Relaxed structures: TiNb

Films of TiNb were cut with (001), (100), (110) or (101) faces. Each has the bulk's composition, and bare surfaces. Indices refer to the conventional cell of the ordered crystal (P4/nmm). On the cubic axes of the simpler crystal in which Ti and Nb aren't told apart, (001) is of the type {100}, (100) is of the type {100}, (110) is of the type {110} and (101) is of the type {210}. The in-plane lattice was held at the bulk's, and all atoms relaxed.

TiNb (P4/nmm), relaxed in r2SCAN (VASP):
{"group": "P4/nmm", "origin": 2, "cell": {"a": 3.284, "c": 6.517}, "sites": [["Nb", "2c", 0.25, 0.25, 0.3797], ["Ti", "2c", 0.25, 0.25, 0.8668]]}

TiNb (P4/nmm), relaxed in PBEsol (Quantum ESPRESSO):
{"group": "P4/nmm", "origin": 2, "cell": {"a": 3.251, "c": 6.438}, "sites": [["Nb", "2c", 0.25, 0.25, 0.3782], ["Ti", "2c", 0.25, 0.25, 0.8682]]}

The (001) surface of TiNb (P4/nmm), 12.8 Å film, relaxed in r2SCAN (VASP):
8
Lattice="3.2848 0 0 0 3.2848 0 0 0 24.149" pbc="T T F"
Ti 1.642 0 6.48
Nb 0 1.642 7.986
Nb 1.642 0 9.583
Ti 0 1.642 11.183
Ti 1.642 0 12.966
Nb 0 1.642 14.566
Nb 1.642 0 16.163
Ti 0 1.642 17.67

The (001) surface of TiNb (P4/nmm), 12.8 Å film, relaxed in PBEsol (Quantum ESPRESSO):
8
Lattice="3.2513 0 0 0 3.2513 0 0 0 24.149" pbc="T T F"
Ti 1.626 0 6.542
Nb 0 1.626 8.033
Nb 1.626 0 9.621
Ti 0 1.626 11.207
Ti 1.626 0 12.942
Nb 0 1.626 14.528
Nb 1.626 0 16.116
Ti 0 1.626 17.607

The (100) surface of TiNb (P4/nmm), 13.0 Å film, relaxed in r2SCAN (VASP):
16
Lattice="3.2848 0 0 0 6.514 0 0 0 24.3811" pbc="T T F"
Nb 0 2.371 6.609
Ti 0 5.662 6.573
Nb 1.642 3.985 7.997
Ti 1.642 0.759 8.152
Nb 0 2.454 9.683
Ti 0 5.535 9.703
Ti 1.642 0.825 11.296
Nb 1.642 4.027 11.436
Nb 0 2.487 12.946
Ti 0 5.689 13.085
Ti 1.642 0.979 14.678
Nb 1.642 4.06 14.698
Ti 0 5.755 16.229
Nb 0 2.529 16.384
Ti 1.642 0.852 17.808
Nb 1.642 4.143 17.772

The (100) surface of TiNb (P4/nmm), 13.0 Å film, relaxed in PBEsol (Quantum ESPRESSO):
16
Lattice="3.2513 0 0 0 6.4391 0 0 0 24.3811" pbc="T T F"
Ti 0 5.608 6.626
Nb 0 2.354 6.666
Nb 1.626 3.964 8.06
Ti 1.626 0.768 8.174
Nb 0 2.418 9.718
Ti 0 5.52 9.728
Ti 1.626 0.826 11.342
Nb 1.626 3.991 11.426
Nb 0 2.449 12.955
Ti 0 5.613 13.039
Ti 1.626 0.919 14.653
Nb 1.626 4.021 14.663
Ti 0 5.671 16.207
Nb 0 2.475 16.321
Nb 1.626 4.085 17.715
Ti 1.626 0.831 17.755

The (110) surface of TiNb (P4/nmm), 9.2 Å film, relaxed in r2SCAN (VASP):
16
Lattice="6.514 0 0 0 4.6454 0 0 0 19.898" pbc="T T F"
Nb 3.975 1.161 6.519
Nb 2.539 3.484 6.519
Ti 0.9 1.161 6.612
Ti 5.614 3.484 6.612
Ti 5.649 1.161 8.677
Ti 0.865 3.484 8.677
Nb 2.467 1.161 8.811
Nb 4.047 3.484 8.811
Nb 4.047 1.161 11.087
Nb 2.467 3.484 11.087
Ti 0.865 1.161 11.221
Ti 5.649 3.484 11.221
Ti 5.614 1.161 13.286
Ti 0.9 3.484 13.286
Nb 2.539 1.161 13.379
Nb 3.975 3.484 13.379

The (110) surface of TiNb (P4/nmm), 9.2 Å film, relaxed in PBEsol (Quantum ESPRESSO):
16
Lattice="6.4391 0 0 0 4.598 0 0 0 19.898" pbc="T T F"
Ti 0.878 1.15 6.643
Nb 3.95 1.15 6.56
Nb 2.489 3.449 6.56
Ti 5.561 3.449 6.643
Ti 5.587 1.15 8.697
Ti 0.852 3.449 8.697
Nb 2.433 1.15 8.815
Nb 4.006 3.449 8.815
Nb 4.006 1.15 11.083
Nb 2.433 3.449 11.083
Ti 0.852 1.15 11.201
Ti 5.587 3.449 11.201
Nb 2.489 1.15 13.338
Ti 5.561 1.15 13.255
Ti 0.878 3.449 13.255
Nb 3.95 3.449 13.338

The (101) surface of TiNb (P4/nmm), 11.6 Å film, relaxed in r2SCAN (VASP):
16
Lattice="7.2953 0 0 0 3.2848 0 0 0 23.862" pbc="T T F"
Nb 2.2 1.642 6.706
Ti 0.003 0 7.169
Ti 4.971 1.642 7.926
Nb 2.795 0 8.635
Nb 0.581 1.642 9.273
Ti 5.741 0 10.043
Ti 3.484 1.642 10.839
Nb 1.282 0 11.582
Nb 6.604 1.642 12.28
Ti 4.402 0 13.023
Ti 2.145 1.642 13.819
Nb 0.01 0 14.589
Nb 5.091 1.642 15.227
Ti 2.915 0 15.935
Ti 0.588 1.642 16.693
Nb 5.686 0 17.156

The (101) surface of TiNb (P4/nmm), 11.6 Å film, relaxed in PBEsol (Quantum ESPRESSO):
16
Lattice="7.2134 0 0 0 3.2513 0 0 0 23.862" pbc="T T F"
Nb 2.229 1.626 6.781
Ti 0.053 0 7.222
Ti 4.979 1.626 7.946
Nb 2.823 0 8.696
Nb 0.608 1.626 9.318
Ti 5.691 0 10.059
Ti 3.474 1.626 10.856
Nb 1.293 0 11.592
Nb 6.505 1.626 12.269
Ti 4.324 0 13.006
Ti 2.106 1.626 13.803
Nb 7.189 0 14.544
Nb 4.975 1.626 15.166
Ti 2.818 0 15.916
Ti 0.531 1.626 16.64
Nb 5.569 0 17.081
